Relaxed structures: Pd15SeTe16

A second Se atom was put on Pd sites at different distances from the first, in Se-doped PdTe. All runs used one cell of 32 atoms, in which the atoms and the lattice relaxed.

Pd15SeTe16 (P-3m1), relaxed in r2SCAN:
{"group": "P-3m1", "cell": {"a": 8.414, "c": 11.534}, "sites": [["Pd", "1b", 0, 0, 0.5], ["Pd", "2c", 0, 0, 0.2496], ["Pd", "3e", 0, 0.5, 0], ["Pd", "3f", 0, 0.5, 0.5], ["Pd", "6i", 0.0026, 0.5013, 0.2533], ["Se", "1a", 0, 0, 0], ["Te", "2d", "1/3", "2/3", 0.3794], ["Te", "2d", "1/3", "2/3", 0.8731], ["Te", "6i", 0.167, 0.334, 0.6245], ["Te", "6i", 0.1743, 0.3485, 0.1331]]}

Pd15SeTe16 (P-3m1), relaxed in PBEsol:
{"group": "P-3m1", "cell": {"a": 8.379, "c": 11.24}, "sites": [["Pd", "1b", 0, 0, 0.5], ["Pd", "2c", 0, 0, 0.2467], ["Pd", "3e", 0, 0.5, 0], ["Pd", "3f", 0, 0.5, 0.5], ["Pd", "6i", 0.001, 0.5005, 0.2528], ["Se", "1a", 0, 0, 0], ["Te", "2d", "1/3", "2/3", 0.3805], ["Te", "2d", "1/3", "2/3", 0.8734], ["Te", "6i", 0.1668, 0.3336, 0.6248], ["Te", "6i", 0.1748, 0.3495, 0.1331]]}

Pd7SeTe8 (P3m1), close pair, relaxed in r2SCAN:
{"group": "P3m1", "cell": {"a": 8.487, "c": 11.542}, "sites": [["Pd", "1a", 0, 0, 0.5014], ["Pd", "1a", 0, 0, 0.7491], ["Pd", "3d", 0.0035, 0.5018, 0.252], ["Pd", "3d", 0.0035, 0.5018, 0.998], ["Pd", "3d", 0.5002, 0.0005, 0.5024], ["Pd", "3d", 0.5003, 0.0006, 0.7476], ["Se", "1a", 0, 0, 0.2631], ["Se", "1a", 0, 0, 0.9863], ["Te", "1b", "1/3", "2/3", 0.3807], ["Te", "1b", "1/3", "2/3", 0.8694], ["Te", "1c", "2/3", "1/3", 0.1249], ["Te", "1c", "2/3", "1/3", 0.6249], ["Te", "3d", 0.168, 0.3359, 0.625], ["Te", "3d", 0.1807, 0.3614, 0.125], ["Te", "3d", 0.352, 0.176, 0.3825], ["Te", "3d", 0.3523, 0.1761, 0.8675]]}

Pd7SeTe8 (P3m1), close pair, relaxed in PBEsol:
{"group": "P3m1", "cell": {"a": 8.443, "c": 11.256}, "sites": [["Pd", "1a", 0, 0, 0.4985], ["Pd", "1a", 0, 0, 0.7517], ["Pd", "3d", 0.002, 0.501, 0.2519], ["Pd", "3d", 0.0022, 0.5011, 0.998], ["Pd", "3d", 0.5001, 0.0002, 0.5021], ["Pd", "3d", 0.5002, 0.0003, 0.7479], ["Se", "1a", 0, 0, 0.2575], ["Se", "1a", 0, 0, 0.9927], ["Te", "1b", "1/3", "2/3", 0.3811], ["Te", "1b", "1/3", "2/3", 0.8687], ["Te", "1c", "2/3", "1/3", 0.1251], ["Te", "1c", "2/3", "1/3", 0.625], ["Te", "3d", 0.1675, 0.3351, 0.625], ["Te", "3d", 0.1821, 0.3641, 0.125], ["Te", "3d", 0.3511, 0.1756, 0.3826], ["Te", "3d", 0.3511, 0.1756, 0.8674]]}

Pd7SeTe8 (C2/m), middle pair, relaxed in r2SCAN:
{"group": "C2/m", "cell": {"a": 15.007, "b": 8.309, "c": 11.744, "beta": 95.97}, "sites": [["Pd", "2c", 0, 0, 0.5], ["Pd", "2d", 0, 0.5, 0.5], ["Pd", "4e", 0.25, 0.25, 0], ["Pd", "4f", 0.25, 0.25, 0.5], ["Pd", "4i", 0.0117, 0.5, 0.743], ["Pd", "4i", 0.012, 0, 0.743], ["Pd", "8j", 0.2446, 0.2499, 0.2578], ["Se", "2a", 0, 0, 0], ["Se", "2b", 0, 0.5, 0], ["Te", "4i", 0.1708, 0.5, 0.6126], ["Te", "4i", 0.1709, 0, 0.6122], ["Te", "4i", 0.1731, 0.5, 0.1218], ["Te", "4i", 0.1733, 0, 0.1212], ["Te", "8j", 0.0822, 0.25, 0.3677], ["Te", "8j", 0.1015, 0.25, 0.8433]]}

Pd7SeTe8 (C2/m), middle pair, relaxed in PBEsol:
{"group": "C2/m", "cell": {"a": 14.718, "b": 8.353, "c": 11.353, "beta": 93.09}, "sites": [["Pd", "2c", 0, 0, 0.5], ["Pd", "2d", 0, 0.5, 0.5], ["Pd", "4e", 0.25, 0.25, 0], ["Pd", "4f", 0.25, 0.25, 0.5], ["Pd", "4i", 0.0063, 0.5, 0.7479], ["Pd", "4i", 0.0063, 0, 0.7479], ["Pd", "8j", 0.246, 0.25, 0.2564], ["Se", "2a", 0, 0, 0], ["Se", "2b", 0, 0.5, 0], ["Te", "4i", 0.1691, 0.5, 0.6171], ["Te", "4i", 0.1691, 0, 0.6171], ["Te", "4i", 0.1722, 0.5, 0.1294], ["Te", "4i", 0.1723, 0, 0.1293], ["Te", "8j", 0.0821, 0.25, 0.373], ["Te", "8j", 0.0962, 0.25, 0.8508]]}

Pd7SeTe8 (Cm), far pair, relaxed in r2SCAN:
{"group": "Cm", "cell": {"a": 14.584, "b": 8.485, "c": 11.637, "beta": 90.01}, "sites": [["Pd", "2a", 0.0013, 0, 0.2548], ["Pd", "2a", 0.0013, 0.5, 0.9952], ["Pd", "2a", 0.002, 0, 0.5113], ["Pd", "2a", 0.002, 0.5, 0.7387], ["Pd", "2a", 0.4977, 0, 0.4927], ["Pd", "2a", 0.4978, 0.5, 0.7573], ["Pd", "4b", 0.2499, 0.2527, 0.7469], ["Pd", "4b", 0.25, 0.2473, 0.5031], ["Pd", "4b", 0.2509, 0.2462, 0.2527], ["Pd", "4b", 0.2509, 0.2537, 0.9972], ["Se", "2a", 0.0002, 0.5, 0.2623], ["Se", "2a", 0.4999, 0.5, 0.9877], ["Te", "2a", 0.1671, 0, 0.6346], ["Te", "2a", 0.1671, 0.5, 0.6153], ["Te", "2a", 0.1713, 0, 0.1341], ["Te", "2a", 0.1714, 0.5, 0.1158], ["Te", "2a", 0.3243, 0.5, 0.8621], ["Te", "2a", 0.3243, 0, 0.3879], ["Te", "2a", 0.3319, 0.5, 0.3731], ["Te", "2a", 0.332, 0, 0.8769], ["Te", "4b", 0.0877, 0.2672, 0.8635], ["Te", "4b", 0.0877, 0.2328, 0.3865], ["Te", "4b", 0.4118, 0.25, 0.1251], ["Te", "4b", 0.4152, 0.25, 0.625]]}

Pd7SeTe8 (Cm), far pair, relaxed in PBEsol:
{"group": "Cm", "cell": {"a": 14.568, "b": 8.441, "c": 11.302, "beta": 90.0}, "sites": [["Pd", "2a", 0.0014, 0, 0.2413], ["Pd", "2a", 0.0015, 0.5, 0.5087], ["Pd", "2a", 0.4993, 0, 0.0017], ["Pd", "2a", 0.4993, 0.5, 0.7482], ["Pd", "2a", 0.4993, 0, 0.2596], ["Pd", "2a", 0.4994, 0.5, 0.4904], ["Pd", "4b", 0.2493, 0.248, 0.0024], ["Pd", "4b", 0.2494, 0.2519, 0.7476], ["Pd", "4b", 0.25, 0.2484, 0.2524], ["Pd", "4b", 0.25, 0.2516, 0.4976], ["Se", "2a", 0.4988, 0.5, 0.0082], ["Se", "2a", 0.4989, 0, 0.7419], ["Te", "2a", 0.1673, 0.5, 0.1244], ["Te", "2a", 0.1674, 0, 0.6256], ["Te", "2a", 0.1754, 0, 0.138], ["Te", "2a", 0.1755, 0.5, 0.612], ["Te", "2a", 0.3275, 0, 0.8839], ["Te", "2a", 0.3276, 0.5, 0.8661], ["Te", "2a", 0.3333, 0.5, 0.3658], ["Te", "2a", 0.3333, 0, 0.3842], ["Te", "4b", 0.0846, 0.25, 0.375], ["Te", "4b", 0.0893, 0.25, 0.875], ["Te", "4b", 0.4123, 0.2335, 0.1359], ["Te", "4b", 0.4124, 0.2665, 0.614]]}
